Relaxed structures: Hf3C2N

One point defect at a time was put into Hf3C2N: N vacancy; H interstitial. The perfect cell has 30 atoms. Its lattice was held, and the atoms relaxed.

A neutral N vacancy in Hf3C2N (Immm), 30-atom cell, relaxed in PBEsol (VASP):
{"group": "C2/m", "cell": {"a": 10.721, "b": 9.701, "c": 7.915, "beta": 119.63}, "sites": [["C", "4h", 0, 0.1676, 0.5], ["C", "8j", 0.1004, 0.334, 0.9], ["C", "8j", 0.1993, 0.168, 0.301], ["Hf", "2b", 0, 0.5, 0], ["Hf", "4g", 0, 0.1685, 0], ["Hf", "4i", 0.1002, 0, 0.4001], ["Hf", "4i", 0.2088, 0.5, 0.8125], ["Hf", "8j", 0.1024, 0.3287, 0.3967], ["Hf", "8j", 0.1991, 0.1687, 0.7983], ["N", "4i", 0.1016, 0, 0.9019], ["N", "4i", 0.1997, 0.5, 0.2994]]}

A neutral H interstitial in Hf3C2N (Immm), 30-atom cell, relaxed in PBEsol (VASP):
31
Lattice="4.851 2.2808 -4.8503 4.851 2.2808 4.8503 6.468 -4.5616 0" pbc="T T T"
Hf 6.479 -0.044 -3.301
C 9.668 -2.298 -3.232
Hf 9.669 -0.017 -3.223
C 6.431 2.256 -3.229
Hf 8.048 -2.298 -1.629
Hf 11.251 -2.23 -1.633
C 4.788 -0.037 -1.622
C 8.045 -0.025 -1.622
C 11.281 -0.011 -1.62
H 5.755 0.615 -1.627
Hf 8.051 2.258 -1.626
N 6.442 -2.302 0.007
N 9.668 -2.299 0.001
Hf 3.195 -0.008 0.014
Hf 9.67 -0.019 0.001
Hf 12.912 -0.03 -0.004
N 6.435 2.258 0.005
N 9.672 2.258 -0.005
N 12.912 2.261 -0.004
Hf 9.673 4.543 -0.002
Hf 6.474 -0.048 0.075
Hf 8.062 -2.306 1.634
C 4.821 -0.022 1.626
C 8.065 -0.02 1.632
C 11.291 -0.024 1.613
Hf 4.825 2.26 1.631
Hf 8.044 2.268 1.616
C 9.677 -2.307 3.23
Hf 6.44 -0.019 3.224
Hf 9.68 -0.039 3.221
C 6.445 2.267 3.23
